Relaxed structures: TiNi3Zn2

In TiNi3Zn2, every Zn atom was replaced by Li, Cu or In. Each began in the structure of TiNi3Zn2, and the atoms and the lattice relaxed within its symmetry.

TiNi3Zn2 (P4/mmm), relaxed in r2SCAN (our DFT code):
{"group": "P4/mmm", "cell": {"a": 2.771, "c": 9.473}, "sites": [["Ni", "1d", 0.5, 0.5, 0.5], ["Ni", "2h", 0.5, 0.5, 0.1763], ["Ti", "1a", 0, 0, 0], ["Zn", "2g", 0, 0, 0.3393]]}

TiNi3Zn2 (P4/mmm), relaxed in r2SCAN+SOC (our DFT code):
{"group": "P4/mmm", "cell": {"a": 2.771, "c": 9.472}, "sites": [["Ni", "1d", 0.5, 0.5, 0.5], ["Ni", "2h", 0.5, 0.5, 0.1762], ["Ti", "1a", 0, 0, 0], ["Zn", "2g", 0, 0, 0.3392]]}

TiNi3Zn2 (P4/mmm), relaxed in LDA (SIESTA):
{"group": "P4/mmm", "cell": {"a": 2.719, "c": 9.354}, "sites": [["Ni", "1d", 0.5, 0.5, 0.5], ["Ni", "2h", 0.5, 0.5, 0.1764], ["Ti", "1a", 0, 0, 0], ["Zn", "2g", 0, 0, 0.3392]]}

TiNi3Li2 (P4/mmm), relaxed in PBEsol (our DFT code):
{"group": "P4/mmm", "cell": {"a": 2.966, "c": 7.888}, "sites": [["Li", "2g", 0, 0, 0.3455], ["Ni", "1d", 0.5, 0.5, 0.5], ["Ni", "2h", 0.5, 0.5, 0.1721], ["Ti", "1a", 0, 0, 0]]}

TiNi3Li2 (P4/mmm), relaxed in r2SCAN+SOC (our DFT code):
{"group": "P4/mmm", "cell": {"a": 2.977, "c": 7.947}, "sites": [["Li", "2g", 0, 0, 0.3457], ["Ni", "1d", 0.5, 0.5, 0.5], ["Ni", "2h", 0.5, 0.5, 0.172], ["Ti", "1a", 0, 0, 0]]}

TiNi3Li2 (P4/mmm), relaxed in LDA (SIESTA):
{"group": "P4/mmm", "cell": {"a": 2.92, "c": 7.787}, "sites": [["Li", "2g", 0, 0, 0.346], ["Ni", "1d", 0.5, 0.5, 0.5], ["Ni", "2h", 0.5, 0.5, 0.1729], ["Ti", "1a", 0, 0, 0]]}

TiNi3Cu2 (P4/mmm), unstable to distortion according to a learned potential, relaxed in PBEsol (our DFT code):
{"group": "P4/mmm", "cell": {"a": 2.985, "c": 7.754}, "sites": [["Cu", "2g", 0, 0, 0.3392], ["Ni", "1d", 0.5, 0.5, 0.5], ["Ni", "2h", 0.5, 0.5, 0.1711], ["Ti", "1a", 0, 0, 0]]}

TiNi3Cu2 (P4/mmm), unstable to distortion according to a learned potential, relaxed in r2SCAN+SOC (our DFT code):
{"group": "P4/mmm", "cell": {"a": 2.992, "c": 7.804}, "sites": [["Cu", "2g", 0, 0, 0.3397], ["Ni", "1d", 0.5, 0.5, 0.5], ["Ni", "2h", 0.5, 0.5, 0.1714], ["Ti", "1a", 0, 0, 0]]}

TiNi3Cu2 (P4/mmm), unstable to distortion according to a learned potential, relaxed in LDA (SIESTA):
{"group": "P4/mmm", "cell": {"a": 2.944, "c": 7.691}, "sites": [["Cu", "2g", 0, 0, 0.3392], ["Ni", "1d", 0.5, 0.5, 0.5], ["Ni", "2h", 0.5, 0.5, 0.1707], ["Ti", "1a", 0, 0, 0]]}

TiNi3In2 (P4/mmm), relaxed in PBEsol (our DFT code):
{"group": "P4/mmm", "cell": {"a": 3.084, "c": 9.044}, "sites": [["In", "2g", 0, 0, 0.3262], ["Ni", "1d", 0.5, 0.5, 0.5], ["Ni", "2h", 0.5, 0.5, 0.142], ["Ti", "1a", 0, 0, 0]]}

TiNi3In2 (P4/mmm), relaxed in r2SCAN+SOC (our DFT code):
{"group": "P4/mmm", "cell": {"a": 3.095, "c": 9.108}, "sites": [["In", "2g", 0, 0, 0.3265], ["Ni", "1d", 0.5, 0.5, 0.5], ["Ni", "2h", 0.5, 0.5, 0.142], ["Ti", "1a", 0, 0, 0]]}

TiNi3In2 (P4/mmm), relaxed in LDA (SIESTA):
{"group": "P4/mmm", "cell": {"a": 3.051, "c": 8.966}, "sites": [["In", "2g", 0, 0, 0.3262], ["Ni", "1d", 0.5, 0.5, 0.5], ["Ni", "2h", 0.5, 0.5, 0.1415], ["Ti", "1a", 0, 0, 0]]}

TiNi3Li2 (P4/mmm), held on the lattice of TiNi3Zn2, relaxed in r2SCAN (our DFT code):
{"group": "P4/mmm", "cell": {"a": 2.771, "c": 9.472}, "sites": [["Li", "2g", 0, 0, 0.3396], ["Ni", "1d", 0.5, 0.5, 0.5], ["Ni", "2h", 0.5, 0.5, 0.166], ["Ti", "1a", 0, 0, 0]]}

TiNi3Li2 (P4/mmm), held on the lattice of TiNi3Zn2, relaxed in PBEsol (our DFT code):
{"group": "P4/mmm", "cell": {"a": 2.724, "c": 9.672}, "sites": [["Li", "2g", 0, 0, 0.3383], ["Ni", "1d", 0.5, 0.5, 0.5], ["Ni", "2h", 0.5, 0.5, 0.1658], ["Ti", "1a", 0, 0, 0]]}

TiNi3Li2 (P4/mmm), held on the lattice of TiNi3Zn2, relaxed in r2SCAN+SOC (our DFT code):
{"group": "P4/mmm", "cell": {"a": 2.771, "c": 9.471}, "sites": [["Li", "2g", 0, 0, 0.3397], ["Ni", "1d", 0.5, 0.5, 0.5], ["Ni", "2h", 0.5, 0.5, 0.1661], ["Ti", "1a", 0, 0, 0]]}

TiNi3Li2 (P4/mmm), held on the lattice of TiNi3Zn2, relaxed in LDA (SIESTA):
{"group": "P4/mmm", "cell": {"a": 2.718, "c": 9.353}, "sites": [["Li", "2g", 0, 0, 0.34], ["Ni", "1d", 0.5, 0.5, 0.5], ["Ni", "2h", 0.5, 0.5, 0.1683], ["Ti", "1a", 0, 0, 0]]}
